Crystal record: Sc3InB2N6 (Amm2)

Sc3InB2N6 was derived from Sc3InGa2N6 (Amm2; itself made from ScN by substitution) by replacing Ga by B.

We optimised the atoms and lattice with plane-wave r2SCAN in VASP, keeping the symmetry. For comparison we relaxed it with PBEsol (VASP) and the machine-learned potential PET-MAD-S 1.6.

Computing times, on virtual CPUs of a shared Intel Xeon server
Method | k-points | One run
r2SCAN (VASP) | 7×7×7 | 3.2 min on 6 CPUs
PBEsol (VASP) | 7×7×7 | 3 min on 2 CPUs
r2SCAN-L (VASP) | 7×7×7 | 2.4 min on 4 CPUs
PET-MAD-S 1.6 | n/a | under 1 s on 1 CPU
One run is the wall time to compute the 12-atom cell from scratch, at fixed geometry with those k-points, plus any analysis of its bands, orbitals and charges, which differs between methods.

The cell's proportions changed by 25% as it relaxed. A machine-learned potential finds that this structure, once disturbed, distorts and gains at least 359 meV per atom. The density of states is a broadened average over interpolated bands, and can be 20% or more from the value at the Fermi level itself.

data_Sc3InB2N6
_symmetry_space_group_name_H-M 'Amm2'
_symmetry_Int_Tables_number 38
_cell_length_a 4.613
_cell_length_b 5.037
_cell_length_c 11.26
_cell_angle_alpha 90
_cell_angle_beta 90
_cell_angle_gamma 90
loop_
_atom_site_label
_atom_site_fract_x
_atom_site_fract_y
_atom_site_fract_z
N1 0.5 0 0.296
N2 0 0 0.846
N3 0.5 0 0.6567
N4 0 0 0.4607
N5 0 0 0.2048
N6 0.5 0 0.0403
Sc1 0 0 0.0194
Sc2 0.5 0 0.4797
Sc3 0.5 0 0.8301
B1 0 0 0.3313
B2 0.5 0 0.1698
In1 0 0 0.6654

Formation energy (eV/atom): r2SCAN gives −0.738, PBEsol gives −0.685, PET-MAD-S 1.6 gives −0.730
Volume per atom (Å³): r2SCAN gives 10.90, PBEsol gives 10.43, PET-MAD-S 1.6 gives 10.90
Density of states within 0.4 eV of E_F (states/eV per atom): r2SCAN gives 0.08, PBEsol gives 0.11

It has no band gap in r2SCAN, and the states at the Fermi level are mainly N p and Sc d.

At 0 K, PET-MAD-S 1.6 finds it unstable, with imaginary vibration at the zone centre (down to 588i cm⁻¹).